Relaxed structures from a DFT study of interstitial Cl in LiNbO3 (R3c)

They can include metastable forms and reference structures, such as a clean host or a free molecule. Learned potentials proposed many of the starting structures, and made any amorphous part.

A periodic cell (1 Cl, 16 Li, 16 Nb and 48 O atoms, charge +2, net moment 1 μB), relaxed in DD-RSH-CAM:
81
Lattice="-5.1376 -8.8986 0 -10.2753 0 0 -5.1376 -2.9662 -9.2559" pbc="T T T"
Nb -10.099 -5.942 -8.659
Nb -12.843 -10.444 -8.561
Nb -15.408 -5.978 -8.593
Nb -17.988 -10.382 -8.543
O -9.296 -10.669 -7.682
O -14.471 -10.642 -7.716
O -17.353 -8.885 -7.664
O -12.217 -8.862 -7.742
O -14.384 -7.282 -7.686
O -9.269 -7.238 -7.652
O -6.724 -6.214 -7.694
O -11.879 -6.063 -7.724
O -14.771 -4.467 -7.711
O -9.639 -4.442 -7.72
O -11.816 -2.82 -7.661
O -6.667 -2.789 -7.649
Li -12.865 -4.371 -7.054
Li -15.443 -8.904 -7.043
Li -7.69 -4.477 -6.955
Li -10.211 -8.995 -6.927
Nb -12.68 -7.26 -6.598
Nb -5.095 -3.065 -6.265
Nb -10.392 -3.009 -6.301
Nb -7.668 -7.44 -6.22
O -10.558 -10.414 -5.357
O -11.305 -7.75 -5.391
O -8.27 -5.914 -5.362
O -11.251 -4.334 -5.383
O -13.709 -3.376 -5.417
O -8.658 -3.373 -5.439
O -16.006 -10.414 -5.325
Cl -13.081 -10.217 -5.311
O -13.838 -8.803 -5.332
O -8.677 -8.687 -5.324
O -16.311 -7.715 -5.349
O -13.432 -6.098 -5.341
O -6.125 -4.29 -5.339
Li -15.381 -6.006 -4.69
Li -10.198 -5.987 -4.661
Li -2.67 -1.573 -4.708
Li -12.805 -7.461 -4.027
Nb -10.265 -8.957 -3.906
Nb -12.84 -4.489 -3.929
Nb -7.656 -4.505 -3.897
Nb -15.503 -8.959 -3.844
O -14.705 -7.45 -3.076
O -9.632 -7.41 -3.083
O -11.867 -5.876 -3.088
O -9.307 -4.732 -3.066
O -4.172 -4.741 -3.057
O -12.23 -2.987 -3.052
O -6.847 -9.131 -2.997
O -11.9 -9.025 -3.009
O -6.66 -5.812 -3.031
O -7.084 -3.003 -3.003
O -4.143 -1.339 -2.995
O -9.381 -1.294 -2.924
Li -5.154 -3.022 -2.408
Li -7.736 -7.4 -2.337
Li -10.25 -3.044 -2.35
Li -12.814 -7.483 -1.922
Nb -10.26 -5.991 -1.65
Nb -5.126 -5.985 -1.615
Nb -7.689 -1.523 -1.631
Nb -2.547 -1.498 -1.621
O -6.125 -7.28 -0.752
O -8.639 -6.239 -0.781
O -10.85 -4.454 -0.771
O -6.059 -1.76 -0.773
O -13.405 -8.902 -0.7
O -8.308 -8.934 -0.688
O -11.27 -7.247 -0.716
O -13.76 -6.226 -0.713
O -5.725 -4.478 -0.739
O -3.544 -2.868 -0.735
O -8.687 -2.81 -0.742
O -11.227 -1.763 -0.73
Li -7.699 -4.52 -0.351
Li -5.151 -0.022 -0.063
Li -12.757 -4.543 -0.048
Li -10.223 -0.045 -0.048

A periodic cell (1 Cl, 16 Li, 16 Nb and 48 O atoms, charge +1), relaxed in DD-RSH-CAM:
81
Lattice="-5.1376 -8.8986 0 -10.2753 0 0 -5.1376 -2.9662 -9.2559" pbc="T T T"
Li -10.268 -2.975 -9.254
Nb -10.101 -5.948 -8.66
Nb -12.837 -10.44 -8.574
Nb -15.416 -5.961 -8.589
Nb -17.95 -10.436 -8.517
O -14.499 -10.689 -7.786
O -12.235 -8.856 -7.757
O -9.295 -10.681 -7.684
O -17.33 -8.897 -7.687
O -14.388 -7.265 -7.699
O -9.263 -7.257 -7.666
O -6.729 -6.216 -7.682
O -11.87 -6.068 -7.746
O -14.776 -4.461 -7.709
O -9.629 -4.459 -7.737
O -6.678 -2.791 -7.651
O -11.792 -2.817 -7.637
Li -15.443 -8.831 -7.046
Li -12.811 -4.342 -6.992
Li -10.21 -9.01 -6.927
Li -7.702 -4.513 -6.929
Nb -12.678 -7.244 -6.582
Nb -5.109 -3.05 -6.26
Nb -7.678 -7.487 -6.214
Nb -10.243 -2.992 -6.233
O -10.592 -10.408 -5.373
Cl -13.227 -10.137 -5.367
O -16.317 -7.726 -5.357
O -11.281 -7.728 -5.404
O -13.414 -6.035 -5.358
O -11.267 -4.286 -5.394
O -8.665 -3.591 -5.441
O -13.725 -3.345 -5.403
O -16.024 -10.412 -5.289
O -8.675 -8.766 -5.346
O -13.848 -8.614 -5.327
O -8.265 -6.043 -5.291
O -6.117 -4.306 -5.343
Li -12.875 -1.571 -4.762
Li -15.408 -6.007 -4.676
Li -10.192 -5.955 -4.659
Li -12.817 -7.458 -4.018
Nb -10.274 -8.972 -3.923
Nb -12.831 -4.469 -3.944
Nb -7.676 -4.488 -3.923
Nb -15.488 -8.965 -3.848
O -14.704 -7.442 -3.069
O -9.643 -7.428 -3.09
O -11.858 -5.864 -3.104
O -6.649 -5.806 -3.052
O -4.156 -4.733 -3.057
O -12.217 -2.972 -3.052
O -6.834 -9.108 -2.998
O -11.91 -9.027 -3.02
O -9.308 -4.744 -3.047
O -7.096 -2.997 -3.001
O -4.148 -1.343 -3.003
O -9.399 -1.284 -2.871
Li -7.735 -7.391 -2.373
Li -5.159 -3.031 -2.387
Li -10.253 -3.042 -2.305
Li -12.831 -7.483 -1.899
Nb -10.266 -5.997 -1.657
Nb -5.127 -5.988 -1.625
Nb -7.681 -1.528 -1.636
Nb -2.55 -1.496 -1.636
O -8.644 -6.24 -0.788
O -10.856 -4.461 -0.774
O -5.733 -4.473 -0.759
O -3.545 -2.863 -0.751
O -6.056 -1.757 -0.782
O -13.393 -8.907 -0.69
O -8.302 -8.934 -0.709
O -11.282 -7.253 -0.73
O -6.137 -7.279 -0.744
O -13.777 -6.233 -0.721
O -8.688 -2.812 -0.744
O -11.233 -1.766 -0.73
Li -7.703 -4.513 -0.34
Li -12.766 -4.572 -0.028
Li -10.208 -0.028 -0.039

A periodic cell (1 Cl, 16 Li, 16 Nb and 48 O atoms, net moment 1 μB), relaxed in DD-RSH-CAM:
81
Lattice="-5.1376 -8.8986 0 -10.2753 0 0 -5.1376 -2.9662 -9.2559" pbc="T T T"
Li -5.181 -2.98 -9.229
Nb -15.469 -5.963 -8.559
Nb -17.994 -10.385 -8.508
Nb -12.887 -10.379 -8.549
Nb -10.313 -5.922 -8.524
O -14.527 -10.603 -7.668
O -12.267 -8.87 -7.667
O -14.444 -7.237 -7.657
O -6.8 -6.191 -7.663
O -14.853 -4.462 -7.689
O -9.665 -4.422 -7.666
O -11.832 -2.809 -7.679
O -6.728 -2.749 -7.687
O -9.353 -10.702 -7.606
O -17.376 -8.913 -7.595
O -9.323 -7.204 -7.624
O -11.938 -6.146 -7.641
Li -10.278 -8.923 -7.048
Li -12.883 -4.411 -7.032
Li -7.689 -4.442 -6.956
Li -15.456 -8.874 -6.946
Nb -10.257 -2.914 -6.253
Nb -12.869 -7.423 -6.242
Nb -7.762 -7.403 -6.249
Nb -5.133 -2.969 -6.241
O -6.253 -4.293 -5.493
O -13.722 -3.241 -5.476
O -8.749 -8.716 -5.372
O -11.246 -7.681 -5.369
O -16.393 -7.64 -5.352
O -11.24 -4.289 -5.381
O -8.682 -3.16 -5.351
O -10.891 -10.401 -5.308
O -16.05 -10.343 -5.342
O -13.885 -8.692 -5.336
O -13.473 -5.928 -5.298
O -8.365 -5.912 -5.336
Li -15.48 -5.97 -4.952
Li -10.261 -5.959 -4.772
Li -18.008 -10.386 -4.7
Li -7.709 -1.487 -4.606
Nb -12.664 -4.438 -4.008
Nb -10.282 -8.871 -3.932
Nb -15.462 -8.848 -3.915
Nb -7.721 -4.443 -3.894
O -11.506 -5.823 -3.286
Cl -4.705 -4.146 -3.34
O -12.206 -2.901 -3.121
O -11.899 -9.116 -3.031
O -6.789 -9.106 -3.027
O -9.6 -7.437 -3.003
O -14.863 -7.338 -3.003
O -6.826 -5.759 -2.983
O -9.307 -4.611 -2.991
O -7.183 -2.876 -3.032
O -4.117 -1.253 -3.043
O -9.316 -1.237 -3.018
Li -12.793 -7.336 -2.554
Li -7.733 -7.405 -2.328
O -13.364 -5.199 -2.316
Li -10.274 -2.944 -2.322
Li -5.293 -2.478 -2.116
Nb -10.303 -5.924 -1.66
Nb -2.609 -1.45 -1.616
Nb -7.811 -1.449 -1.594
Nb -5.184 -5.985 -1.498
O -11.435 -7.149 -0.769
O -10.933 -4.415 -0.775
O -3.664 -2.741 -0.763
O -13.538 -8.865 -0.69
O -8.376 -8.877 -0.706
O -6.242 -7.276 -0.741
O -8.709 -6.184 -0.719
O -5.816 -4.448 -0.665
O -8.775 -2.778 -0.733
O -11.28 -1.732 -0.728
O -6.17 -1.68 -0.69
Li -12.937 -4.478 -0.413
O -3.805 -6.23 -0.329
Li -7.76 -4.448 -0.063
Li -10.352 -8.896 -0.02

A periodic cell (1 Cl, 16 Li, 16 Nb and 48 O atoms, charge -1), relaxed in DD-RSH-CAM:
81
Lattice="-5.1376 -8.8986 0 -10.2753 0 0 -5.1376 -2.9662 -9.2559" pbc="T T T"
Li -15.472 -11.837 -9.22
Li -10.33 -11.801 -9.249
Nb -12.837 -10.365 -8.588
Nb -15.468 -5.955 -8.551
Nb -18.008 -10.356 -8.515
Nb -10.318 -5.931 -8.525
O -14.479 -10.618 -7.691
O -12.246 -8.851 -7.674
O -14.444 -7.244 -7.658
O -6.795 -6.186 -7.652
O -14.838 -4.478 -7.67
O -9.669 -4.417 -7.671
O -11.825 -2.792 -7.693
O -6.689 -2.735 -7.714
O -9.33 -10.734 -7.564
O -17.366 -8.911 -7.582
O -9.341 -7.192 -7.595
O -11.938 -6.138 -7.633
Li -10.26 -8.937 -7.101
Li -15.441 -8.915 -6.969
Li -7.68 -4.403 -6.962
Li -12.852 -4.383 -6.943
Nb -10.291 -2.946 -6.252
Nb -12.87 -7.44 -6.248
Nb -7.768 -7.399 -6.247
Nb -5.126 -2.981 -6.213
O -6.301 -4.306 -5.557
O -16.065 -10.341 -5.364
O -13.885 -8.713 -5.352
O -8.75 -8.723 -5.369
O -11.252 -7.681 -5.369
O -16.405 -7.636 -5.353
O -11.292 -4.263 -5.387
O -13.729 -3.267 -5.443
O -8.696 -3.164 -5.353
O -10.897 -10.406 -5.298
O -13.488 -5.955 -5.278
O -8.383 -5.919 -5.323
Li -15.507 -5.978 -4.968
Li -10.288 -5.908 -4.838
Li -12.867 -1.544 -4.694
Li -7.712 -1.498 -4.608
Nb -15.476 -8.874 -3.936
Nb -10.273 -8.864 -3.927
Nb -12.749 -4.55 -3.883
Nb -7.718 -4.423 -3.9
Cl -4.795 -4.075 -3.386
O -11.426 -5.805 -3.338
O -12.245 -2.987 -3.05
O -6.807 -9.167 -3.049
O -11.897 -9.096 -3.03
O -9.577 -7.454 -2.984
O -14.938 -7.372 -3.034
O -6.826 -5.74 -2.991
O -9.286 -4.587 -2.979
O -7.213 -2.838 -3.035
O -4.129 -1.257 -3.029
O -9.322 -1.241 -3.016
Li -12.794 -7.285 -2.507
Li -7.663 -7.378 -2.3
O -13.429 -5.467 -2.267
Li -10.273 -2.963 -2.309
Li -5.284 -2.459 -2.079
Nb -10.29 -5.928 -1.671
Nb -5.076 -5.877 -1.58
Nb -2.602 -1.461 -1.615
Nb -7.814 -1.426 -1.592
O -6.202 -7.216 -0.766
O -11.418 -7.137 -0.762
O -10.919 -4.416 -0.783
O -3.659 -2.748 -0.755
O -8.35 -8.877 -0.716
O -13.547 -8.825 -0.711
O -8.696 -6.163 -0.734
O -5.801 -4.396 -0.679
O -8.768 -2.76 -0.725
O -11.27 -1.735 -0.724
O -6.176 -1.658 -0.683
Li -12.919 -4.549 -0.568
O -3.854 -6.181 -0.205
Li -7.742 -4.449 -0.081

A periodic cell (16 Li, 16 Nb and 48 O atoms), relaxed in HSE06:
80
Lattice="-5.1376 -8.8986 0 -10.2753 0 0 -5.1376 -2.9662 -9.2559" pbc="T T T"
Nb -17.973 -10.392 -8.546
Nb -12.835 -10.391 -8.547
Nb -15.398 -5.938 -8.546
Nb -10.265 -5.943 -8.543
O -14.471 -10.614 -7.671
O -9.332 -10.605 -7.669
O -17.337 -8.871 -7.668
O -12.203 -8.872 -7.671
O -14.403 -7.254 -7.668
O -9.271 -7.251 -7.665
O -11.904 -6.155 -7.67
O -6.765 -6.166 -7.679
O -14.769 -4.418 -7.676
O -9.636 -4.427 -7.663
O -11.841 -2.803 -7.665
O -6.703 -2.805 -7.664
Li -10.262 -8.914 -6.964
Li -12.822 -4.461 -6.957
Li -7.699 -4.457 -6.952
Li -15.405 -8.911 -6.949
Nb -12.838 -7.425 -6.237
Nb -7.696 -7.426 -6.236
Nb -10.27 -2.976 -6.231
Nb -5.133 -2.973 -6.235
O -16.039 -10.354 -5.355
O -10.9 -10.354 -5.359
O -13.843 -8.736 -5.361
O -8.704 -8.739 -5.362
O -13.466 -5.907 -5.358
O -8.326 -5.902 -5.364
O -11.272 -4.29 -5.359
O -6.132 -4.287 -5.357
O -13.777 -3.188 -5.352
O -8.636 -3.188 -5.35
O -16.344 -7.64 -5.348
O -11.208 -7.643 -5.349
Li -17.979 -10.392 -4.664
Li -12.83 -10.381 -4.646
Li -15.394 -5.951 -4.626
Li -10.263 -5.946 -4.646
Nb -15.403 -8.909 -3.916
Nb -10.265 -8.907 -3.923
Nb -12.833 -4.462 -3.921
Nb -7.694 -4.459 -3.919
O -11.903 -9.131 -3.046
O -6.769 -9.126 -3.043
O -14.776 -7.386 -3.043
O -9.632 -7.388 -3.046
O -11.836 -5.774 -3.042
O -6.698 -5.768 -3.037
O -9.332 -4.687 -3.049
O -4.194 -4.679 -3.045
O -12.207 -2.941 -3.042
O -7.063 -2.94 -3.036
O -9.266 -1.316 -3.037
O -4.133 -1.322 -3.039
Li -12.837 -7.426 -2.328
Li -7.687 -7.421 -2.319
Li -10.28 -2.979 -2.269
Li -5.121 -2.978 -2.321
Nb -10.269 -5.942 -1.605
Nb -5.13 -5.94 -1.602
Nb -7.696 -1.493 -1.608
Nb -2.566 -1.493 -1.61
O -13.464 -8.866 -0.735
O -8.328 -8.87 -0.732
O -11.268 -7.254 -0.728
O -6.131 -7.256 -0.73
O -13.774 -6.151 -0.721
O -8.633 -6.157 -0.727
O -10.897 -4.411 -0.747
O -5.769 -4.423 -0.728
O -8.706 -2.803 -0.733
O -3.57 -2.804 -0.732
O -11.199 -1.713 -0.739
O -6.067 -1.706 -0.722
Li -12.835 -4.459 -0.023
Li -7.694 -4.454 -0.035
Li -10.265 -0.02 -0.039
Li -5.129 -0.01 -0.021

A periodic cell (16 Li, 16 Nb and 48 O atoms), relaxed in DD-RSH-CAM:
80
Lattice="-5.1376 -8.8986 0 -10.2753 0 0 -5.1376 -2.9662 -9.2559" pbc="T T T"
Nb -17.971 -10.392 -8.549
Nb -12.832 -10.392 -8.548
Nb -15.394 -5.938 -8.548
Nb -10.265 -5.937 -8.549
O -14.457 -10.632 -7.677
O -9.321 -10.635 -7.678
O -17.366 -8.873 -7.673
O -12.229 -8.87 -7.674
O -14.39 -7.232 -7.673
O -9.251 -7.227 -7.676
O -11.884 -6.179 -7.673
O -6.743 -6.185 -7.675
O -14.787 -4.433 -7.673
O -9.658 -4.415 -7.675
O -11.827 -2.781 -7.669
O -6.684 -2.783 -7.672
Li -15.4 -8.908 -6.948
Li -10.261 -8.913 -6.936
Li -12.827 -4.461 -6.947
Li -7.698 -4.463 -6.946
Nb -12.839 -7.423 -6.236
Nb -7.694 -7.424 -6.237
Nb -10.266 -2.97 -6.232
Nb -5.128 -2.977 -6.232
O -16.015 -10.351 -5.362
O -10.881 -10.35 -5.36
O -13.853 -8.711 -5.36
O -8.712 -8.712 -5.363
O -16.354 -7.661 -5.358
O -11.217 -7.665 -5.36
O -13.445 -5.902 -5.362
O -8.303 -5.904 -5.363
O -11.288 -4.259 -5.365
O -6.146 -4.264 -5.36
O -13.788 -3.209 -5.352
O -8.651 -3.21 -5.352
Li -15.402 -5.943 -4.624
Li -10.266 -5.941 -4.632
Li -12.839 -1.486 -4.637
Li -7.697 -1.486 -4.634
Nb -15.405 -8.909 -3.921
Nb -10.258 -8.899 -3.921
Nb -12.834 -4.455 -3.921
Nb -7.698 -4.459 -3.919
O -9.32 -4.7 -3.05
O -11.883 -9.152 -3.047
O -6.747 -9.146 -3.043
O -14.797 -7.387 -3.047
O -9.659 -7.389 -3.046
O -11.83 -5.748 -3.043
O -6.691 -5.75 -3.039
O -4.184 -4.698 -3.046
O -12.227 -2.94 -3.042
O -7.091 -2.944 -3.039
O -9.257 -1.295 -3.042
O -4.116 -1.294 -3.046
Li -12.835 -7.431 -2.326
Li -7.694 -7.428 -2.319
Li -10.277 -2.977 -2.286
Li -5.123 -2.974 -2.32
Nb -10.267 -5.94 -1.61
Nb -5.132 -5.939 -1.605
Nb -7.697 -1.492 -1.61
Nb -2.56 -1.49 -1.609
O -13.444 -8.871 -0.735
O -8.305 -8.872 -0.732
O -11.282 -7.23 -0.733
O -6.148 -7.229 -0.734
O -13.788 -6.174 -0.726
O -8.653 -6.181 -0.727
O -10.877 -4.424 -0.738
O -5.738 -4.419 -0.731
O -8.712 -2.782 -0.732
O -3.577 -2.777 -0.733
O -11.217 -1.731 -0.727
O -6.082 -1.725 -0.728
Li -12.835 -4.451 -0.007
Li -7.696 -4.457 -0.001
Li -10.265 -0.014 -0.007
Li -5.127 -0.004 -0.006

A periodic cell (1 Cl, 16 Li, 16 Nb and 48 O atoms, charge +5), relaxed in r2SCAN:
81
Lattice="-5.1376 -8.8986 0 -10.2753 0 0 -5.1376 -2.9662 -9.2559" pbc="T T T"
Nb -10.087 -5.909 -8.686
Nb -17.981 -10.357 -8.596
Nb -12.769 -10.325 -8.571
Nb -15.37 -6.093 -8.471
O -9.495 -4.364 -7.758
O -14.468 -10.488 -7.701
O -17.282 -8.82 -7.731
O -12.101 -8.763 -7.69
O -9.211 -7.249 -7.678
O -11.85 -5.983 -7.684
O -11.803 -2.821 -7.742
O -9.352 -10.565 -7.637
O -6.768 -6.038 -7.583
O -14.602 -4.456 -7.642
O -6.66 -2.785 -7.638
O -14.393 -7.341 -7.48
Li -10.167 -8.857 -7.231
Li -15.459 -8.952 -6.975
Li -7.69 -4.36 -6.883
Li -12.698 -4.334 -6.928
Nb -10.206 -2.945 -6.462
Nb -12.563 -7.164 -6.407
Nb -5.029 -3.184 -6.433
Nb -7.587 -7.339 -6.292
O -8.597 -8.864 -5.426
O -16.211 -7.665 -5.388
O -6.13 -4.262 -5.355
O -11.263 -4.186 -5.38
O -8.65 -3.271 -5.368
O -15.898 -10.325 -5.337
O -11.225 -10.192 -5.318
O -13.398 -8.993 -5.285
O -11.056 -7.541 -5.32
O -8.354 -5.961 -5.298
O -13.442 -5.89 -5.345
O -13.777 -3.101 -5.332
Li -12.738 -1.589 -4.772
Li -10.248 -5.764 -4.661
Cl -12.534 -10.005 -4.567
Li -15.314 -5.981 -4.591
Nb -9.866 -8.725 -4.038
Li -10.194 -2.952 -3.953
Nb -15.509 -8.9 -3.86
Nb -12.809 -4.414 -3.924
Nb -7.662 -4.448 -3.906
O -11.988 -9.19 -3.327
O -14.674 -7.39 -3.104
O -11.784 -5.762 -3.053
O -6.667 -5.828 -3.063
O -4.209 -4.634 -3.067
O -12.045 -2.859 -3.071
O -4.17 -1.302 -3.053
O -6.866 -9.01 -3.01
O -9.432 -7.281 -3.013
O -9.389 -4.519 -3.043
O -7.003 -2.941 -2.961
O -9.349 -1.405 -2.964
Li -5.101 -2.93 -2.426
Li -12.87 -7.288 -2.299
Li -7.619 -7.323 -2.196
Li -10.312 -2.942 -1.892
Nb -5.112 -5.903 -1.663
Nb -10.24 -5.916 -1.615
Nb -2.51 -1.444 -1.585
Nb -7.73 -1.578 -1.511
O -13.479 -8.853 -0.777
O -11.243 -7.284 -0.808
O -6.113 -7.27 -0.758
O -13.705 -6.147 -0.774
O -3.515 -2.897 -0.804
O -6.003 -1.636 -0.767
O -8.338 -8.839 -0.7
O -8.568 -6.083 -0.734
O -5.762 -4.394 -0.713
O -11.163 -1.68 -0.654
O -10.912 -4.371 -0.638
O -8.677 -2.906 -0.595
Li -15.402 -8.873 -0.17
Li -10.255 -8.858 -0.143
Li -12.824 -4.53 -0.076
Li -7.594 -4.515 -0.138

A periodic cell (1 Cl, 16 Li, 16 Nb and 48 O atoms, charge +4, atomic moments summing to 0.9 μB), relaxed in r2SCAN:
81
Lattice="-5.1376 -8.8986 0 -10.2753 0 0 -5.1376 -2.9662 -9.2559" pbc="T T T"
Nb -15.501 -6.092 -8.688
Nb -12.841 -10.487 -8.578
Nb -10.193 -5.918 -8.619
Nb -18.097 -10.35 -8.501
O -14.441 -7.368 -7.759
O -11.951 -6.11 -7.76
O -12.145 -8.928 -7.687
O -9.29 -7.305 -7.688
O -6.82 -6.2 -7.67
O -14.685 -4.527 -7.7
O -6.711 -2.943 -7.68
O -14.496 -10.621 -7.645
O -9.429 -10.601 -7.553
O -17.32 -8.908 -7.588
O -9.57 -4.418 -7.635
O -11.93 -2.927 -7.643
Li -10.271 -8.883 -6.995
Li -12.833 -4.561 -6.968
Li -7.71 -4.562 -7.004
Li -15.402 -8.923 -6.913
Nb -12.794 -7.384 -6.528
Nb -5.066 -3.309 -6.41
Nb -10.493 -2.971 -6.406
Nb -7.753 -7.437 -6.218
O -16.045 -10.366 -5.354
O -8.831 -8.818 -5.392
O -13.953 -8.61 -5.384
O -13.441 -5.947 -5.381
O -8.41 -5.838 -5.381
O -13.774 -3.22 -5.353
O -8.366 -2.998 -5.369
O -11.292 -10.55 -5.343
O -11.288 -7.734 -5.345
O -16.397 -7.622 -5.297
O -6.132 -4.428 -5.329
O -11.214 -4.339 -5.329
Cl -7.661 -1.68 -4.936
Li -15.345 -6.028 -4.663
Li -10.283 -5.918 -4.661
Li -2.638 -1.538 -4.652
Li -12.875 -7.476 -3.988
Nb -15.46 -8.924 -3.897
Nb -10.241 -8.861 -3.878
Nb -12.85 -4.502 -3.913
Nb -7.655 -4.645 -3.83
O -6.873 -9.117 -3.055
O -11.903 -5.949 -3.059
O -9.391 -4.705 -3.067
O -4.198 -1.418 -3.086
O -11.972 -9.02 -3.025
O -14.632 -7.428 -3.024
O -9.55 -7.39 -3.004
O -6.708 -5.993 -2.989
O -4.247 -4.724 -3.049
O -7.027 -3.078 -2.957
O -12.177 -2.956 -3.049
O -9.319 -1.383 -3.03
Li -10.263 -3.026 -2.445
Li -5.134 -3.033 -2.363
Li -7.704 -7.517 -2.235
Li -12.829 -7.482 -1.906
Nb -2.57 -1.524 -1.659
Nb -10.286 -6.008 -1.601
Nb -5.142 -5.987 -1.594
Nb -7.721 -1.524 -1.606
O -8.398 -8.887 -0.752
O -11.038 -4.436 -0.777
O -8.735 -2.881 -0.763
O -3.58 -2.896 -0.76
O -13.518 -8.897 -0.666
O -6.12 -7.367 -0.731
O -11.284 -7.311 -0.663
O -13.735 -6.176 -0.654
O -8.63 -6.167 -0.717
O -5.799 -4.466 -0.726
O -11.207 -1.707 -0.724
O -6.035 -1.695 -0.748
Li -7.703 -4.486 -0.199
Li -10.288 -8.92 -0.139
Li -10.291 -0.077 -0.141
Li -2.627 -4.489 -0.008
